Trigonal Hf2ZrGeSe8 from first principles

This crystal was derived from Hf2ZrTiO8 (R3m; itself made from ZrO2 by substitution) by replacing Ti by Ge, then replacing O by Se.

Method
The geometry is from PBEsol (VASP, 520 eV cutoff) under symmetry constraints. Values from the machine-learned potential MACE-MPA-0 follow a separate relaxation.

Computing times, on virtual CPUs of a shared server
Method | k-points | One run
PBEsol (VASP) | 9×9×9 | 3.2 min on 16 CPUs
MACE-MPA-0 | n/a | under 1 s on 1 CPU
One run is the wall time to compute the 12-atom cell from scratch, at fixed geometry with those k-points, plus any analysis of its bands, orbitals and charges, which differs between methods.

The cell's proportions changed by 30% as it relaxed. A machine-learned potential finds that this structure, once disturbed, distorts and gains at least 126 meV per atom. The density of states is a broadened average over interpolated bands, and can be 20% or more from the value at the Fermi level itself.

Properties
Method | Formation energy (eV/atom) | Volume per atom (Å³) | Density of states within 0.4 eV of E_F (states/eV per atom)
PBEsol | −0.779 | 21.46 | 0.33
MACE-MPA-0 | −0.797 | 22.13 | n/a

It has no band gap in PBEsol, and the states at the Fermi level are mainly Se p.

Stability
At 0 K, MACE-MPA-0 finds it unstable, with imaginary vibration at the zone centre (down to 56i cm⁻¹).

Structure
The crystal is trigonal (R3m). Its primitive cell in fractional coordinates:
a, b, c = 4.924, 4.924, 12.59 Å; α, β, γ = 101.28°, 90°, 60°
Se 0.3229 0.3543 0.0314
Se 0.9257 0.1486 0.2228
Se 0.5753 0.8494 0.274
Se 0.1789 0.6422 0.4633
Se 0.825 0.3501 0.5251
Se 0.4296 0.1407 0.711
Se 0.0694 0.8611 0.7917
Se 0.6736 0.6527 0.9791
Ge 0.7495 0.5011 0.7516
Zr 0.5001 0.9998 0.4998
Hf 0.9995 0.0011 0.0016
Hf 0.2505 0.4991 0.2486